Crystal record: Y3Ni2AuIn3 (P-62m)

The starting structure is a calculated one from the Open Quantum Materials Database.

How was it computed?
r2SCAN: meta-GGA DFT (our DFT code), gave the structure
HSE06: hybrid DFT (our DFT code), at the r2SCAN geometry
PBEsol: plane-wave DFT (our DFT code), relaxed for itself
PET-OMat-S: machine-learned potential, relaxed for itself

Computing times, on virtual CPUs of a shared AMD EPYC server
Method | k-points | One run
r2SCAN (our DFT code) | 5×5×8 | 54 s on 1 CPU
r2SCAN (VASP) | 5×5×8 | not given
PBEsol (our DFT code) | 5×5×8 | 41 s on 1 CPU
r2SCAN (our DFT code, second run) | 5×5×8 | 35 s on 1 CPU
HSE06 (our DFT code) | 5×5×8 | 63 s on 6 CPUs
HISS (our DFT code) | 5×5×8 | 65 s on 6 CPUs
PET-OMat-S | n/a | under 1 s on 1 CPU
PBEsol+DMFT (w2dynamics) | 10×6×6 | not given
One run is the wall time to compute the 9-atom cell from scratch, at fixed geometry with those k-points, plus any analysis of its bands, orbitals and charges, which differs between methods. DMFT's k-points and times are for primitive cells, which can have fewer atoms, and one run covers its bands and all the iterations of its loop.

The properties listed below are for a state with no moment on Ni. HSE06 tends to make a metal's bands too wide and its moments too large, so a GGA is often nearer to measurement. The density of states is a broadened average over interpolated bands, and can be 20% or more from the value at the Fermi level itself.

Where are the atoms?
{"space_group": "P-62m (No. 189)", "abc_angstrom": [7.602, 7.602, 3.793], "angles": [90, 90, 120], "sites": [["Ni", "2d", 0.3333, 0.6667, 0.5], ["Y", "3f", 0, 0.5943, 0], ["In", "3g", 0, 0.2763, 0.5], ["Au", "1a", 0, 0, 0]]}

What does the calculation predict?
Property | r2SCAN | HSE06 | PBEsol | PET-OMat-S
Formation energy (eV/atom) | −0.628 | n/a | −0.598 | −0.574
Volume per atom (Å³) | 21.09 | n/a | 20.49 | 21.43
Bulk modulus (GPa) | n/a | n/a | 96 | 81
Density of states at E_F (states/eV per atom) | 0.61 | 0.47 | 0.67 | n/a
Highest phonon at Γ (cm⁻¹) | n/a | n/a | 190 | 174

It has no band gap in r2SCAN. It has none in HSE06 or HISS either. Dynamical mean-field theory (PBEsol+DMFT in w2dynamics; U = 8.5 eV and J = 0.93 eV on Ni d) describes the paramagnet at 600 K. Such results depend on U and J. The paramagnet is a Fermi liquid. It has a mass enhancement of 1.1 and no large unscreened d moment.

What is known of its stability?
At 0 K, PBEsol finds no imaginary vibration at the zone centre.